Relaxed structures: La2LuTaO7

In La2LuTaO7, every Lu atom was replaced by Al, Sc or Y. Each began in the structure of La2LuTaO7, and the atoms and the lattice relaxed within its symmetry.

La2LuTaO7 (Cmmm), unstable to distortion according to a learned potential, relaxed in r2SCAN (VASP):
{"group": "Cmmm", "cell": {"a": 7.451, "b": 10.992, "c": 3.908}, "sites": [["La", "4f", 0.25, 0.25, 0.5], ["Lu", "2a", 0, 0, 0], ["O", "2c", 0, 0.5, 0.5], ["O", "4j", 0, 0.1209, 0.5], ["O", "8p", 0.199, 0.3782, 0], ["Ta", "2b", 0, 0.5, 0]]}

La2LuTaO7 (Cmmm), unstable to distortion according to a learned potential, relaxed in PBEsol (VASP):
{"group": "Cmmm", "cell": {"a": 7.395, "b": 10.903, "c": 3.898}, "sites": [["La", "4f", 0.25, 0.25, 0.5], ["Lu", "2a", 0, 0, 0], ["O", "2c", 0, 0.5, 0.5], ["O", "4j", 0, 0.1208, 0.5], ["O", "8p", 0.2007, 0.3776, 0], ["Ta", "2b", 0, 0.5, 0]]}

La2AlTaO7 (Cmmm), unstable to distortion according to a learned potential, relaxed in r2SCAN (VASP):
{"group": "Cmmm", "cell": {"a": 7.588, "b": 10.928, "c": 3.782}, "sites": [["Al", "2a", 0, 0, 0], ["La", "4f", 0.25, 0.25, 0.5], ["O", "2c", 0, 0.5, 0.5], ["O", "4j", 0, 0.1109, 0.5], ["O", "8p", 0.1937, 0.3766, 0], ["Ta", "2b", 0, 0.5, 0]]}

La2AlTaO7 (Cmmm), unstable to distortion according to a learned potential, relaxed in PBEsol (VASP):
{"group": "Cmmm", "cell": {"a": 7.489, "b": 10.839, "c": 3.792}, "sites": [["Al", "2a", 0, 0, 0], ["La", "4f", 0.25, 0.25, 0.5], ["O", "2c", 0, 0.5, 0.5], ["O", "4j", 0, 0.1116, 0.5], ["O", "8p", 0.1969, 0.3764, 0], ["Ta", "2b", 0, 0.5, 0]]}

La2ScTaO7 (Cmmm), unstable to distortion according to a learned potential, relaxed in r2SCAN (VASP):
{"group": "Cmmm", "cell": {"a": 7.404, "b": 10.933, "c": 3.875}, "sites": [["La", "4f", 0.25, 0.25, 0.5], ["O", "2c", 0, 0.5, 0.5], ["O", "4j", 0, 0.1166, 0.5], ["O", "8p", 0.2002, 0.3781, 0], ["Sc", "2a", 0, 0, 0], ["Ta", "2b", 0, 0.5, 0]]}

La2ScTaO7 (Cmmm), unstable to distortion according to a learned potential, relaxed in PBEsol (VASP):
{"group": "Cmmm", "cell": {"a": 7.335, "b": 10.839, "c": 3.869}, "sites": [["La", "4f", 0.25, 0.25, 0.5], ["O", "2c", 0, 0.5, 0.5], ["O", "4j", 0, 0.1164, 0.5], ["O", "8p", 0.2025, 0.3776, 0], ["Sc", "2a", 0, 0, 0], ["Ta", "2b", 0, 0.5, 0]]}

La2YTaO7 (Cmmm), unstable to distortion according to a learned potential, relaxed in r2SCAN (VASP):
{"group": "Cmmm", "cell": {"a": 7.506, "b": 11.017, "c": 3.917}, "sites": [["La", "4f", 0.25, 0.25, 0.5], ["O", "2c", 0, 0.5, 0.5], ["O", "4j", 0, 0.1228, 0.5], ["O", "8p", 0.197, 0.3778, 0], ["Ta", "2b", 0, 0.5, 0], ["Y", "2a", 0, 0, 0]]}

La2ScTaO7 (Cmmm), held on the lattice of La2LuTaO7, relaxed in r2SCAN (VASP):
{"group": "Cmmm", "cell": {"a": 7.451, "b": 10.992, "c": 3.908}, "sites": [["La", "4f", 0.25, 0.25, 0.5], ["O", "2c", 0, 0.5, 0.5], ["O", "4j", 0, 0.117, 0.5], ["O", "8p", 0.1989, 0.3779, 0], ["Sc", "2a", 0, 0, 0], ["Ta", "2b", 0, 0.5, 0]]}

La2ScTaO7 (Cmmm), held on the lattice of La2LuTaO7, relaxed in PBEsol (VASP):
{"group": "Cmmm", "cell": {"a": 7.395, "b": 10.903, "c": 3.898}, "sites": [["La", "4f", 0.25, 0.25, 0.5], ["O", "2c", 0, 0.5, 0.5], ["O", "4j", 0, 0.1169, 0.5], ["O", "8p", 0.2008, 0.3774, 0], ["Sc", "2a", 0, 0, 0], ["Ta", "2b", 0, 0.5, 0]]}
